Relaxed structures: AlPO4

Hydrostatic pressure was applied to AlPO4. The atoms and the lattice relaxed at each pressure.

AlPO4 (P3221), at 5 GPa, relaxed in PBE (GPAW):
{"group": "P3_221", "cell": {"a": 4.815, "c": 10.854}, "sites": [["Al", "3a", 0, 0.4536, "1/3"], ["O", "6c", 0.0925, 0.6841, 0.7229], ["O", "6c", 0.1213, 0.72, 0.2074], ["P", "3b", 0, 0.4507, "5/6"]]}

AlPO4 (P3221), at 10 GPa, relaxed in PBE (GPAW):
{"group": "P3_221", "cell": {"a": 4.652, "c": 10.701}, "sites": [["Al", "3a", 0, 0.4451, "1/3"], ["O", "6c", 0.072, 0.6678, 0.7194], ["O", "6c", 0.094, 0.7069, 0.2026], ["P", "3b", 0, 0.4374, "5/6"]]}

AlPO4 (P3221), at 15 GPa, relaxed in PBE (GPAW):
{"group": "P3_221", "cell": {"a": 4.526, "c": 10.597}, "sites": [["Al", "3a", 0, 0.4392, "1/3"], ["O", "6c", 0.0568, 0.6561, 0.7176], ["O", "6c", 0.072, 0.6987, 0.2001], ["P", "3b", 0, 0.4266, "5/6"]]}

AlPO4 (P3221), at 20 GPa, relaxed in PBE (GPAW):
{"group": "P3_221", "cell": {"a": 4.426, "c": 10.508}, "sites": [["Al", "3a", 0, 0.4344, "1/3"], ["O", "6c", 0.0445, 0.6466, 0.7166], ["O", "6c", 0.0534, 0.6929, 0.1987], ["P", "3b", 0, 0.4173, "5/6"]]}
